Crystal record: HfFeIr2Co2AlGa (Pm)

This crystal was derived from HfMnIr2Co2Ga2 (P-4m2) by replacing Mn by Fe, then making a 2 + 2 superlattice of Ga and Al (100) planes.

PBEsol: plane-wave DFT, gave the structure
HSE06: hybrid DFT, relaxed for itself
MACE-MPA-0: machine-learned potential, relaxed for itself

Computing times, on virtual CPUs of a shared AMD EPYC server
Method | k-points | One run
PBEsol | 8×5×4 | 4.2 min on 2 CPUs
r2SCAN | 8×5×4 | 3.2 min on 2 CPUs
HSEsol | 8×5×4 | 3.4 min on 16 CPUs
HSE06 | 8×5×4 | 3.5 min on 16 CPUs
MACE-MPA-0 | n/a | under 1 s on 1 CPU
PBEsol+DMFT (w2dynamics) | 8×6×4 | not given
One run is the wall time to compute the 16-atom cell from scratch, at fixed geometry with those k-points, plus any analysis of its bands, orbitals and charges, which differs between methods. DMFT's k-points and times are for primitive cells, which can have fewer atoms, and one run covers its bands and all the iterations of its loop.

HSE06 tends to make a metal's bands too wide and its moments too large, so a GGA is often nearer to measurement. The spins were started parallel, and another order may lie lower.

Monoclinic, Pm (No. 6), with a = 6.054 Å, b = 4.223 Å, c = 8.446 Å, β = 90.0°
Fe 1b (0.501, 1/2, 0.251), 1b (0.499, 1/2, 0.749)
Co 1b (0.726, 1/2, 0.000), 1b (0.727, 1/2, 0.500), 1a (0.271, 0, 0.250), 1a (0.276, 0, 0.749)
Al 1b (0.001, 1/2, 0.250), 1a (0.500, 0, 0.498)
Ga 1b (0.999, 1/2, 0.750), 1a (0.500, 0, 0.002)
Hf 1a (0.999, 0, 0.998), 1a (0.001, 0, 0.502)
Ir 1b (0.260, 1/2, 0.001), 1b (0.262, 1/2, 0.499), 1a (0.743, 0, 0.251), 1a (0.735, 0, 0.748)

At 0 K, MACE-MPA-0 finds no imaginary vibration in a supercell of 64 atoms.

Formation energy (eV/atom): PBEsol gives −0.489, HSE06 gives −0.787, MACE-MPA-0 gives −0.513
Spin moment per atom (μB): PBEsol gives 0.70, HSE06 gives 0.75
Volume per atom (Å³): PBEsol gives 13.49, HSE06 gives 14.00, MACE-MPA-0 gives 13.92
Bulk modulus (GPa): MACE-MPA-0 gives 210

It has no band gap in PBEsol, and the states at the Fermi level are mainly Co d and Fe d. It has none in HSEsol or HSE06 either. Dynamical mean-field theory (PBEsol+DMFT in w2dynamics; U = 7.3 eV and J = 0.88 eV on Co d; U = 6.6 eV and J = 0.82 eV on Fe d) describes the paramagnet at 600 K. Such results depend on U and J. The paramagnet is a bad metal, in which d electrons of Fe scatter too strongly to form quasiparticles, so it has no mass enhancement. It has unscreened d moments of up to 2.6 μB.